Relaxed structures: Sb6SeTe8

The amount of As in Sb6SeTe8 was varied, by putting it in place of one Te atom (site 5 of 5) in cells of 45 and 15 atoms. In each cell the atoms and the lattice relaxed.

Sb6SeTe8 (Cm), relaxed in PBE+D3(BJ) (VASP):
{"group": "Cm", "cell": {"a": 7.351, "b": 12.737, "c": 10.21, "beta": 103.82}, "sites": [["Sb", "2a", 0.2324, 0.5, 0.1965], ["Sb", "2a", 0.4255, 0.5, 0.799], ["Sb", "4b", 0.2318, 0.1672, 0.1981], ["Sb", "4b", 0.4373, 0.1631, 0.7994], ["Se", "2a", 0.0502, 0.5, 0.6482], ["Te", "2a", 0.1253, 0, 0.3716], ["Te", "2a", 0.3285, 0, 0.9983], ["Te", "4b", 0.0434, 0.1668, 0.627], ["Te", "4b", 0.122, 0.3359, 0.3721], ["Te", "4b", 0.3345, 0.3312, 0.9966]]}

Sb6SeTe8 (Cm), relaxed in PBE+D3 (SIESTA):
{"group": "Cm", "cell": {"a": 7.507, "b": 13.005, "c": 10.39, "beta": 103.9}, "sites": [["Sb", "2a", 0.2323, 0.5, 0.1961], ["Sb", "2a", 0.4271, 0.5, 0.8006], ["Sb", "4b", 0.2314, 0.1671, 0.1963], ["Sb", "4b", 0.4372, 0.1636, 0.8008], ["Se", "2a", 0.0515, 0.5, 0.6527], ["Te", "2a", 0.1235, 0, 0.3669], ["Te", "2a", 0.3291, 0, 0.9983], ["Te", "4b", 0.0445, 0.1668, 0.6315], ["Te", "4b", 0.1209, 0.3353, 0.3671], ["Te", "4b", 0.3343, 0.3315, 0.997]]}

As substituting for Te (site 5 of 5) in Sb6SeTe8 (Cm), 4.17% As, relaxed in r2SCAN+D3(BJ) (VASP):
45
Lattice="-1.2417 -6.3128 -10.2341 -1.2417 6.3128 -10.2341 11.0141 6.3128 0.0204" pbc="T T T"
Sb 1.181 2.004 -18.61
Sb 4.826 4.243 -18.43
Sb 8.588 6.313 -18.442
Se -0.032 0 -17.037
Te 3.587 2.085 -16.8
Te 7.298 4.21 -16.707
Te 2.445 0 -13.952
Te -1.207 -2.081 -13.947
Te -1.207 2.081 -13.947
Te 6.096 2.144 -13.891
Te 2.483 4.245 -13.876
Te 6.091 6.313 -13.857
Sb 4.909 0 -12.27
Sb 1.222 -2.12 -12.217
Sb 1.222 2.12 -12.217
Sb 8.52 2.107 -12.222
Sb 8.553 6.313 -12.2
Sb 8.52 10.519 -12.222
Sb 1.2 6.313 -12.129
Sb 4.819 4.315 -12.012
Sb 4.819 8.311 -12.012
Te -0.043 -4.181 -10.222
Te 3.651 -2.106 -10.195
Te 0.022 0 -10.183
Te 7.354 0 -10.221
Te 3.651 2.106 -10.195
Te -0.043 4.181 -10.222
Te 7.343 4.183 -10.189
As 3.692 6.313 -10.188
Te 7.343 8.443 -10.189
Sb 5.884 6.313 -8.461
Sb 2.423 4.309 -8.375
Sb 2.457 0 -8.189
Sb 6.068 2.07 -8.196
Sb 9.742 4.319 -8.117
Sb 9.742 8.306 -8.117
Se 4.887 0 -6.725
Se 8.614 6.313 -6.69
Te 4.829 4.228 -6.566
Te 1.25 -2.162 -6.54
Te 8.54 2.103 -6.473
Te 1.25 2.162 -6.54
Te 0.073 0 -3.681
Te 7.338 4.169 -3.657
Te 3.725 2.068 -3.642

As substituting for Te (site 5 of 5) in Sb6SeTe8 (Cm), 4.17% As, relaxed in PBE+D3(BJ) (VASP):
45
Lattice="-1.2312 -6.2956 -9.8969 -1.2312 6.2956 -9.8969 10.9984 6.2956 0.0103" pbc="T T T"
Sb 1.22 1.974 -17.951
Sb 4.837 4.24 -17.786
Sb 8.599 6.296 -17.789
Se -0.005 0 -16.336
Te 3.611 2.084 -16.117
Te 7.297 4.202 -16.047
Te -1.196 -2.065 -13.616
Te 2.432 0 -13.619
Te -1.196 2.065 -13.616
Te 6.084 2.138 -13.562
Te 2.485 4.244 -13.551
Te 6.075 6.296 -13.543
Sb 1.227 -2.116 -11.869
Sb 4.899 0 -11.9
Sb 1.227 2.116 -11.869
Sb 8.54 2.092 -11.907
Sb 8.541 6.296 -11.851
Sb 8.54 10.499 -11.907
Sb 4.825 4.29 -11.692
Sb 1.271 6.296 -11.741
Sb 4.825 8.301 -11.692
Te -0.043 -4.16 -9.87
Te 3.649 -2.096 -9.861
Te 0.027 0 -9.855
Te 7.355 0 -9.886
Te 3.649 2.096 -9.861
Te -0.043 4.16 -9.87
Te 7.338 4.162 -9.856
As 3.681 6.296 -9.86
Te 7.338 8.429 -9.856
Sb 2.452 4.321 -8.054
Sb 5.972 6.296 -8.083
Sb 2.467 0 -7.856
Sb 6.068 2.056 -7.889
Sb 9.732 4.289 -7.825
Sb 9.732 8.303 -7.825
Se 4.878 0 -6.368
Se 8.511 6.296 -6.376
Te 1.246 -2.159 -6.201
Te 8.529 2.093 -6.15
Te 1.246 2.159 -6.201
Te 4.842 4.211 -6.221
Te 0.07 0 -3.708
Te 3.717 2.051 -3.654
Te 7.315 4.158 -3.665

As substituting for Te (site 5 of 5) in Sb6SeTe8 (Cm), 4.17% As, relaxed in PBE+D3 (SIESTA):
45
Lattice="-1.2654 -6.4423 -10.0096 -1.2654 6.4423 -10.0096 11.2386 6.4423 0.0183" pbc="T T T"
Sb 1.231 2.023 -18.155
Sb 4.931 4.331 -17.988
Sb 8.761 6.442 -17.993
Se -0.026 0 -16.549
Te 3.676 2.134 -16.325
Te 7.444 4.297 -16.254
Te -1.232 -2.124 -13.737
Te 2.484 0 -13.736
Te -1.232 2.124 -13.737
Te 6.22 2.178 -13.681
Te 2.526 4.333 -13.677
Te 6.211 6.442 -13.659
Sb 1.243 -2.166 -11.995
Sb 4.996 0 -12.026
Sb 8.715 2.148 -12.013
Sb 1.243 2.166 -11.995
Sb 8.725 6.442 -11.983
Sb 8.715 10.737 -12.013
Sb 1.262 6.442 -11.909
Sb 4.927 4.38 -11.827
Sb 4.927 8.504 -11.827
Te -0.04 -4.27 -9.985
Te 3.722 -2.154 -9.968
Te 0.02 0 -9.969
Te 7.506 0 -9.989
Te 3.722 2.154 -9.968
Te -0.04 4.27 -9.985
Te 7.485 4.271 -9.965
As 3.77 6.442 -9.958
Te 7.485 8.613 -9.965
Sb 6.076 6.442 -8.177
Sb 2.496 4.419 -8.146
Sb 2.508 0 -7.954
Sb 6.196 2.112 -7.978
Sb 9.94 4.39 -7.91
Sb 9.94 8.495 -7.91
Se 4.978 0 -6.466
Se 8.726 6.442 -6.45
Te 1.262 -2.2 -6.301
Te 1.262 2.2 -6.301
Te 4.942 4.309 -6.316
Te 8.71 2.145 -6.244
Te 0.056 0 -3.719
Te 3.791 2.109 -3.667
Te 7.485 4.264 -3.672

As substituting for Te (site 5 of 5) in Sb6SeTe8 (Cm), 12.5% As, relaxed in r2SCAN+D3(BJ) (VASP):
15
Lattice="7.3567 0 0.0222 3.6783 6.2901 0.0111 -2.427 0 9.9866" pbc="T T T"
As 4.972 0 0.039
Te 1.243 2.117 0.031
Te 4.921 4.173 0.042
Sb -0.215 0 1.757
Sb 3.66 1.947 1.956
Sb 7.338 4.343 1.967
Se 2.541 0 3.443
Te 6.156 2.133 3.638
Te 2.478 4.157 3.627
Te 4.998 0 6.389
Te 1.301 2.095 6.396
Te 4.98 4.195 6.407
Sb 0.04 0 8.041
Sb 3.618 1.996 8.194
Sb 7.297 4.294 8.205

As substituting for Te (site 5 of 5) in Sb6SeTe8 (Cm), 12.5% As, relaxed in PBE+D3(BJ) (VASP):
15
Lattice="7.2785 0 0.0545 3.6393 6.3468 0.0272 -2.3564 0 9.64" pbc="T T T"
As 4.907 0 0.047
Te 8.484 2.148 0.101
Te 4.845 4.199 0.074
Sb -0.121 0 1.809
Sb 3.649 1.945 1.918
Sb 7.288 4.402 1.946
Se 2.44 0 3.437
Te 2.46 4.189 3.634
Te 6.099 2.158 3.661
Te 4.969 0 6.07
Te 1.286 2.101 6.072
Te 4.925 4.246 6.1
Sb 0.134 0 7.811
Sb 3.641 2.016 7.853
Sb 7.28 4.331 7.88

As substituting for Te (site 5 of 5) in Sb6SeTe8 (Cm), 12.5% As, relaxed in PBE+D3 (SIESTA):
15
Lattice="7.4752 0 0.0337 3.7376 6.4564 0.0168 -2.4499 0 9.7708" pbc="T T T"
As 5.058 0 0.045
Te 8.726 2.178 0.074
Te 4.988 4.279 0.057
Sb -0.15 0 1.82
Sb 3.735 1.991 1.94
Sb 7.473 4.465 1.957
Se 2.536 0 3.468
Te 2.52 4.27 3.645
Te 6.257 2.187 3.662
Te 5.071 0 6.157
Te 1.309 2.139 6.173
Te 5.046 4.318 6.189
Sb 0.074 0 7.873
Sb 3.705 2.061 7.952
Sb 7.442 4.396 7.969
